Relaxed structures: Ta3Ti2VC6

In Ta3Ti2VC6, one Ta atom in 6 (site 2 of 2) was replaced by Mo, Sn or Hf. All runs used one cell of 24 atoms, in which the atoms and the lattice relaxed.

Ta3Ti2VC6 (P-1), relaxed in r2SCAN:
{"group": "P-1", "cell": {"a": 3.1, "b": 5.341, "c": 8.173, "alpha": 71.12, "beta": 79.11, "gamma": 89.99}, "sites": [["C", "2i", 0.083, 0.91, 0.8339], ["C", "2i", 0.2498, 0.7514, 0.5006], ["C", "2i", 0.4187, 0.5782, 0.1623], ["Ta", "1d", 0.5, 0, 0], ["Ta", "2i", 0.1653, 0.3322, 0.6698], ["Ti", "2i", 0.3345, 0.1687, 0.3304], ["V", "1c", 0, 0.5, 0]]}

Ta3Ti2VC6 (P-1), relaxed in PBEsol:
{"group": "P-1", "cell": {"a": 3.08, "b": 5.305, "c": 8.124, "alpha": 71.14, "beta": 79.11, "gamma": 89.98}, "sites": [["C", "2i", 0.083, 0.9084, 0.8339], ["C", "2i", 0.2497, 0.7526, 0.5008], ["C", "2i", 0.419, 0.5771, 0.1617], ["Ta", "1d", 0.5, 0, 0], ["Ta", "2i", 0.1653, 0.3322, 0.6697], ["Ti", "2i", 0.3343, 0.1683, 0.331], ["V", "1c", 0, 0.5, 0]]}

Ta3Ti2VC6 (P-1), relaxed in HSE06:
{"group": "P-1", "cell": {"a": 3.086, "b": 5.316, "c": 8.129, "alpha": 71.14, "beta": 79.1, "gamma": 89.99}, "sites": [["C", "2i", 0.0832, 0.9087, 0.8336], ["C", "2i", 0.2496, 0.7525, 0.5009], ["C", "2i", 0.419, 0.5768, 0.1617], ["Ta", "1d", 0.5, 0, 0], ["Ta", "2i", 0.1651, 0.3318, 0.6706], ["Ti", "2i", 0.3346, 0.169, 0.3301], ["V", "1c", 0, 0.5, 0]]}

Ta3Ti2VC6 (P-1), relaxed in HSEsol:
{"group": "P-1", "cell": {"a": 3.069, "b": 5.286, "c": 8.085, "alpha": 71.15, "beta": 79.1, "gamma": 89.99}, "sites": [["C", "2i", 0.0832, 0.908, 0.8336], ["C", "2i", 0.2496, 0.7528, 0.5009], ["C", "2i", 0.4192, 0.5764, 0.1614], ["Ta", "1d", 0.5, 0, 0], ["Ta", "2i", 0.1651, 0.3318, 0.6706], ["Ti", "2i", 0.3345, 0.1689, 0.3303], ["V", "1c", 0, 0.5, 0]]}

Mo substituting for Ta (site 2 of 2) in Ta3Ti2VC6 (P-1), 1 in 6, relaxed in r2SCAN:
24
Lattice="-1.7745 3.0929 5.0363 1.7761 3.094 -5.0364 -7.9939 -1.5487 -0.0017" pbc="T T T"
C 0.289 3.092 -4.575
Ta -4.183 1.552 -3.371
C -5.679 3.092 -2.913
V 0.888 3.094 -2.518
C -0.538 1.547 -2.125
Ta -2.034 3.087 -1.667
C -3.553 1.546 -1.252
C -3.558 4.639 -1.256
Ti -5.072 0.001 -0.853
Ti -5.06 3.093 -0.852
C -6.506 1.547 -0.463
Mo 0 1.547 0
Ta 0.001 4.64 0
C -1.486 3.095 0.46
Ti -2.921 1.544 0.851
Ti -2.932 4.639 0.85
C -4.44 -0.001 1.25
C -4.434 3.093 1.254
Ta -5.959 1.541 1.665
C -7.449 3.092 2.122
V -0.887 3.093 2.518
C -2.318 1.546 2.913
Ta -3.809 3.097 3.37
C -8.282 1.543 4.574

Mo substituting for Ta (site 2 of 2) in Ta3Ti2VC6 (P-1), 1 in 6, relaxed in PBEsol:
24
Lattice="-1.7608 3.0727 5.0005 1.7625 3.0729 -5.0001 -7.9472 -1.5386 -0.007" pbc="T T T"
C 0.287 3.076 -4.536
Ta -4.156 1.54 -3.348
C -5.656 3.071 -2.897
V 0.882 3.073 -2.5
C -0.528 1.536 -2.11
Ta -2.028 3.068 -1.659
C -3.54 1.536 -1.24
C -3.542 4.608 -1.242
Ti -5.034 0 -0.847
Ti -5.027 3.072 -0.848
C -6.47 1.532 -0.47
Mo 0 1.536 0
Ta 0.001 4.609 0
C -1.475 3.069 0.463
Ti -2.912 1.534 0.841
Ti -2.917 4.608 0.841
C -4.407 -0.002 1.233
C -4.402 3.072 1.236
Ta -5.919 1.532 1.651
C -7.412 3.071 2.109
V -0.88 3.073 2.5
C -2.295 1.536 2.885
Ta -3.788 3.075 3.343
C -8.232 1.538 4.531

Mo substituting for Ta (site 2 of 2) in Ta3Ti2VC6 (P-1), 1 in 6, relaxed in HSE06:
24
Lattice="-1.7673 3.0792 5.0148 1.7684 3.0803 -5.0151 -7.9414 -1.5413 0.0051" pbc="T T T"
C 0.286 3.078 -4.546
Ta -4.164 1.547 -3.356
C -5.649 3.079 -2.89
V 0.884 3.08 -2.508
C -0.524 1.54 -2.121
Ta -2.008 3.071 -1.655
C -3.532 1.54 -1.238
C -3.537 4.618 -1.242
Ti -5.049 0.001 -0.847
Ti -5.03 3.08 -0.844
C -6.459 1.541 -0.464
Mo 0 1.54 0
Ta 0.001 4.62 0
C -1.481 3.081 0.468
Ti -2.909 4.618 0.849
Ti -2.892 1.538 0.852
C -4.409 -0.001 1.243
C -4.403 3.08 1.246
Ta -5.932 1.532 1.659
C -7.409 3.078 2.125
V -0.883 3.079 2.507
C -2.299 1.539 2.895
Ta -3.777 3.085 3.361
C -8.227 1.536 4.552

Mo substituting for Ta (site 2 of 2) in Ta3Ti2VC6 (P-1), 1 in 6, relaxed in HSEsol:
24
Lattice="-1.7571 3.0619 4.9863 1.7583 3.0632 -4.9867 -7.8995 -1.5329 0.0037" pbc="T T T"
C 0.284 3.062 -4.518
Ta -4.141 1.538 -3.337
C -5.622 3.061 -2.874
V 0.879 3.063 -2.493
C -0.518 1.532 -2.109
Ta -1.999 3.055 -1.646
C -3.516 1.531 -1.23
C -3.52 4.592 -1.233
Ti -5.018 0.001 -0.842
Ti -5.003 3.062 -0.841
C -6.425 1.531 -0.465
Mo 0 1.531 0
Ta 0.001 4.594 0
C -1.473 3.063 0.468
Ti -2.881 1.529 0.846
Ti -2.894 4.592 0.844
C -4.383 -0.002 1.234
C -4.377 3.063 1.237
Ta -5.899 1.524 1.649
C -7.373 3.061 2.114
V -0.878 3.062 2.493
C -2.283 1.531 2.876
Ta -3.756 3.067 3.341
C -8.183 1.529 4.522

Sn substituting for Ta (site 2 of 2) in Ta3Ti2VC6 (P-1), 1 in 6, relaxed in r2SCAN:
24
Lattice="-1.7837 3.1141 5.0727 1.7854 3.1122 -5.0709 -8.059 -1.5588 -0.0105" pbc="T T T"
C 0.27 3.083 -4.612
Ta -4.201 1.551 -3.382
C -5.708 3.111 -2.904
V 0.893 3.113 -2.535
C -0.564 1.555 -2.177
Ta -2.072 3.116 -1.699
C -3.586 1.556 -1.263
C -3.591 4.668 -1.263
Ti -5.077 0.001 -0.864
Ti -5.041 3.11 -0.846
C -6.542 1.584 -0.469
C -6.542 4.64 -0.466
Sn 0 1.557 0
Ta 0.001 4.67 0.001
C -1.514 3.14 0.458
Ti -3.016 4.671 0.838
Ti -2.981 1.554 0.854
C -4.473 -0.001 1.254
C -4.465 3.113 1.255
Ta -5.971 1.563 1.695
C -7.508 3.112 2.133
V -0.891 3.114 2.537
C -2.334 1.556 2.93
Ta -3.871 3.106 3.368

Sn substituting for Ta (site 2 of 2) in Ta3Ti2VC6 (P-1), 1 in 6, relaxed in PBEsol:
24
Lattice="-1.7723 3.096 5.0406 1.7743 3.0939 -5.0386 -8.0084 -1.5501 -0.0105" pbc="T T T"
C 0.263 3.062 -4.573
Ta -4.173 1.541 -3.36
C -5.679 3.093 -2.878
V 0.888 3.094 -2.519
C -0.554 1.546 -2.171
Ta -2.06 3.098 -1.688
C -3.565 1.546 -1.249
C -3.572 4.641 -1.249
Ti -5.042 0 -0.857
Ti -5.006 3.091 -0.838
C -6.496 1.576 -0.475
C -6.495 4.611 -0.472
Sn 0 1.547 0
Ta 0.001 4.642 0.001
C -1.51 3.124 0.465
Ti -2.966 1.545 0.848
Ti -2.999 4.643 0.831
C -4.443 -0.001 1.24
C -4.434 3.094 1.241
Ta -5.932 1.554 1.685
C -7.466 3.094 2.125
V -0.886 3.095 2.521
C -2.313 1.547 2.906
Ta -3.848 3.087 3.347

Sn substituting for Ta (site 2 of 2) in Ta3Ti2VC6 (P-1), 1 in 6, relaxed in HSE06:
24
Lattice="-1.7746 3.0975 5.047 1.7763 3.0943 -5.0444 -8.0199 -1.5502 -0.0113" pbc="T T T"
C 0.265 3.067 -4.579
Ta -4.186 1.543 -3.368
C -5.692 3.094 -2.882
V 0.889 3.095 -2.522
C -0.551 1.546 -2.173
Ta -2.056 3.097 -1.686
C -3.575 1.547 -1.251
C -3.58 4.641 -1.249
Ti -5.054 0.001 -0.863
Ti -5.011 3.093 -0.841
C -6.508 1.573 -0.475
Sn 0 1.548 0.001
Ta 0.001 4.644 0.002
C -1.509 3.12 0.464
Ti -3.006 4.645 0.833
Ti -2.965 1.545 0.853
C -4.444 -0.002 1.241
C -4.438 3.096 1.242
Ta -5.943 1.555 1.684
C -7.479 3.095 2.128
V -0.887 3.097 2.524
C -2.315 1.548 2.909
Ta -3.85 3.089 3.352
C -8.285 1.523 4.573

Sn substituting for Ta (site 2 of 2) in Ta3Ti2VC6 (P-1), 1 in 6, relaxed in HSEsol:
24
Lattice="-1.7649 3.0804 5.0183 1.7667 3.0773 -5.0158 -7.975 -1.5418 -0.0108" pbc="T T T"
C 0.263 3.05 -4.549
Ta -4.163 1.534 -3.348
C -5.663 3.077 -2.863
V 0.884 3.078 -2.507
C -0.544 1.538 -2.162
Ta -2.045 3.08 -1.677
C -3.556 1.539 -1.242
C -3.561 4.616 -1.24
Ti -5.024 0 -0.856
Ti -4.983 3.076 -0.835
C -6.471 1.564 -0.476
Sn 0 1.539 0.001
Ta 0.001 4.618 0.002
C -1.502 3.103 0.465
Ti -2.95 1.537 0.847
Ti -2.99 4.619 0.828
C -4.418 -0.002 1.232
C -4.412 3.079 1.233
Ta -5.91 1.546 1.675
C -7.44 3.078 2.118
V -0.882 3.08 2.51
C -2.299 1.54 2.89
Ta -3.829 3.072 3.333
C -8.237 1.514 4.543

Hf substituting for Ta (site 2 of 2) in Ta3Ti2VC6 (P-1), 1 in 6, relaxed in r2SCAN:
24
Lattice="-1.7745 3.1105 5.0529 1.7752 3.1106 -5.0528 -8.0483 -1.5562 -0.0217" pbc="T T T"
C 0.258 3.088 -4.601
Ta -4.207 1.554 -3.387
C -5.701 3.11 -2.912
V 0.888 3.111 -2.526
C -0.572 1.555 -2.162
Ta -2.065 3.111 -1.687
C -3.585 1.553 -1.268
C -3.586 4.667 -1.269
Ti -5.084 0 -0.868
Ti -5.07 3.11 -0.86
C -6.531 1.577 -0.473
C -6.53 4.642 -0.473
Hf 0 1.555 0
Ta 0.001 4.666 0
C -1.517 3.133 0.452
Ti -2.964 1.554 0.846
Ti -2.977 4.665 0.838
C -4.463 0.001 1.246
C -4.461 3.109 1.247
Ta -5.978 1.555 1.666
C -7.488 3.11 2.114
V -0.887 3.111 2.527
C -2.335 1.555 2.917
Ta -3.845 3.11 3.365

Hf substituting for Ta (site 2 of 2) in Ta3Ti2VC6 (P-1), 1 in 6, relaxed in PBEsol:
24
Lattice="-1.7624 3.0905 5.0196 1.7631 3.0898 -5.019 -7.9969 -1.5459 -0.0229" pbc="T T T"
C 0.254 3.068 -4.562
Ta -4.18 1.543 -3.365
C -5.673 3.09 -2.889
V 0.882 3.09 -2.509
C -0.56 1.545 -2.152
Ta -2.053 3.091 -1.676
C -3.567 1.543 -1.254
C -3.567 4.636 -1.255
Ti -5.049 0 -0.861
Ti -5.034 3.09 -0.853
C -6.487 1.566 -0.479
Hf 0 1.545 0
Ta 0 4.635 0
C -1.509 3.111 0.457
Ti -2.947 1.544 0.839
Ti -2.962 4.635 0.831
C -4.43 0.001 1.231
C -4.428 3.089 1.233
Ta -5.939 1.545 1.654
C -7.446 3.089 2.104
V -0.881 3.09 2.51
C -2.312 1.545 2.893
Ta -3.82 3.09 3.343
C -8.25 1.523 4.54

Hf substituting for Ta (site 2 of 2) in Ta3Ti2VC6 (P-1), 1 in 6, relaxed in HSE06:
24
Lattice="-1.7657 3.0966 5.0291 1.7666 3.0974 -5.0292 -8.008 -1.5497 -0.0212" pbc="T T T"
C 0.252 3.074 -4.572
Ta -4.191 1.547 -3.372
C -5.68 3.097 -2.891
V 0.884 3.097 -2.515
C -0.561 1.548 -2.16
Ta -2.05 3.098 -1.678
C -3.571 1.546 -1.256
C -3.572 4.646 -1.258
Ti -5.06 0.001 -0.864
Ti -5.045 3.097 -0.856
C -6.493 1.571 -0.478
C -6.492 4.622 -0.478
Hf 0 1.549 0
Ta 0.001 4.646 0
C -1.514 3.12 0.457
Ti -2.947 1.547 0.842
Ti -2.961 4.645 0.834
C -4.436 0.001 1.235
C -4.435 3.095 1.236
Ta -5.952 1.548 1.657
C -7.458 3.096 2.111
V -0.883 3.097 2.514
C -2.315 1.548 2.897
Ta -3.821 3.096 3.351

Hf substituting for Ta (site 2 of 2) in Ta3Ti2VC6 (P-1), 1 in 6, relaxed in HSEsol:
24
Lattice="-1.7557 3.0792 5.0007 1.7566 3.0799 -5.0008 -7.9631 -1.5409 -0.0213" pbc="T T T"
C 0.25 3.057 -4.543
Ta -4.167 1.538 -3.353
C -5.652 3.079 -2.873
V 0.879 3.08 -2.5
C -0.554 1.539 -2.149
Ta -2.039 3.08 -1.669
C -3.552 1.538 -1.247
C -3.553 4.62 -1.248
Ti -5.031 0.001 -0.858
Ti -5.016 3.079 -0.85
C -6.456 1.561 -0.479
Hf 0 1.54 0
Ta 0.001 4.619 0
C -1.506 3.101 0.458
Ti -2.931 1.538 0.837
Ti -2.946 4.619 0.829
C -4.41 0.001 1.226
C -4.409 3.078 1.227
Ta -5.919 1.539 1.648
C -7.419 3.078 2.101
V -0.878 3.079 2.5
C -2.299 1.539 2.878
Ta -3.8 3.078 3.332
C -8.212 1.516 4.522
